Tetragonal LuIn2Si from first principles

LuIn2Si was built from LuIn2Ga (P4/mmm; itself made from LuIn3 by substitution) by replacing Ga by Si.

Structure relaxed by PBEsol in the program VASP. Relaxed separately: the machine-learned potential PET-MAD-S 1.6 and PBE (GPAW).

Computing times, on virtual CPUs of a shared server
Method | k-points | One run
PBEsol (VASP) | 8×8×8 | not given
PBE (GPAW) | 8×8×8 | 2.7 min on 2 CPUs
revTPSS (VASP) | 8×8×8 | not given
PET-MAD-S 1.6 | n/a | under 1 s on 1 CPU
One run is the wall time to compute the 4-atom cell from scratch, at fixed geometry with those k-points, plus any analysis of its bands, orbitals and charges, which differs between methods.

The density of states is a broadened average over interpolated bands, and can be 20% or more from the value at the Fermi level itself. The Fermi velocity is from interpolated bands, which at times puts it 10 to 20% too low.

{"space_group": "P4/mmm (No. 123)", "abc_angstrom": [4.22, 4.22, 4.714], "angles": [90, 90, 90], "sites": [["Si", "1c", 0.5, 0.5, 0], ["In", "2e", 0, 0.5, 0.5], ["Lu", "1a", 0, 0, 0]]}

Property | PBEsol | PET-MAD-S 1.6 | PBE
Formation energy (eV/atom) | −0.310 | −0.298 | −0.228
Volume per atom (Å³) | 20.99 | 21.31 | 21.96
Bulk modulus (GPa) | 75 | 67 | n/a
Density of states at E_F (states/eV per atom) | 0.37 | n/a | 0.40
Shear modulus (GPa) | 32 | 31 | n/a
Debye temperature from elasticity (K) | 234 | 229 | n/a
Highest phonon at Γ (cm⁻¹) | 203 | 176 | n/a
Mean Fermi velocity (10⁵ m/s) | 7.5 | n/a | 7.4

It has no band gap in PBEsol. With 11×11×10 k-points in place of 8×8×8, PBEsol gives a density of states at E_F of 0.40 states/eV per atom.

At 0 K, PBEsol finds no imaginary vibration at the zone centre, though PET-MAD-S 1.6 finds it unstable, with imaginary vibration at the zone centre (down to 77i cm⁻¹).